Crystal record: V4NiPd2 (Cmmm)

This crystal was modelled from Ta4Ni3 (P6/mmm) by replacing Ta by V, then replacing 66.7% of the Ni by Pd in an ordered pattern.

Method
r2SCAN: meta-GGA DFT (our DFT code), gave the structure
HSE06: hybrid DFT (our DFT code), relaxed for itself
HISS+SOC: hybrid DFT (our DFT code), relaxed for itself
MACE-MPA-0: machine-learned potential, relaxed for itself

Computing times, on virtual CPUs of a shared AMD EPYC server
Method | k-points | One run
r2SCAN (our DFT code) | 9×9×8 | 67 s on 1 CPU
r2SCAN (VASP) | 9×9×8 | not given
mBEEF (VASP) | 9×9×8 | not given
r2SCAN+rVV10 (our DFT code) | 9×9×8 | 52 s on 1 CPU
HSE06 (our DFT code) | 7×7×7 | 48 s on 6 CPUs
HISS+SOC (our DFT code) | 7×7×7 | 4 min on 16 CPUs
MACE-MPA-0 | n/a | under 1 s on 1 CPU
One run is the wall time to compute the 7-atom cell from scratch, at fixed geometry with those k-points, plus any analysis of its bands, orbitals and charges, which differs between methods.

The properties listed below are for a state with no moment on Ni. HSE06 tends to make a metal's bands too wide and its moments too large, so a GGA is often nearer to measurement. HISS+SOC tends to make a metal's bands too wide and its moments too large, so a GGA is often nearer to measurement. HISS is a doubly range-separated hybrid on PBE, with exact exchange only at middle range. The density of states is a broadened average over interpolated bands, and can be 20% or more from the value at the Fermi level itself.

Structure
Orthorhombic, Cmmm (No. 65), with a = 4.981 Å, b = 8.309 Å, c = 4.571 Å
Pd 4f (1/4, 1/4, 1/2)
Ni 2c (0, 1/2, 1/2)
V 4i (0, 0.344, 0), 4k (0, 0, 0.224)

Properties
Property | Method and value
Formation energy (eV/atom) | r2SCAN gives −0.056, HSE06 gives −0.055, MACE-MPA-0 gives −0.050
Volume per atom (Å³) | r2SCAN gives 13.51, HSE06 gives 13.45, HISS+SOC gives 13.45, MACE-MPA-0 gives 13.77
Bulk modulus (GPa) | MACE-MPA-0 gives 167
Density of states within 0.4 eV of E_F (states/eV per atom) | r2SCAN gives 1.07, HSE06 gives 0.70, HISS+SOC gives 0.65

It has no band gap in r2SCAN, and the states at the Fermi level are mainly V d. It has none in HSE06 or HISS+SOC either.

Stability
At 0 K, PBEsol in our DFT code finds no imaginary vibration at the zone centre, though HSE06 finds a vibration that is very soft or unstable. Its r2SCAN energy of mixing from V4Ni3 and V4Pd3 in the P6/mmm structure is +3 meV/atom.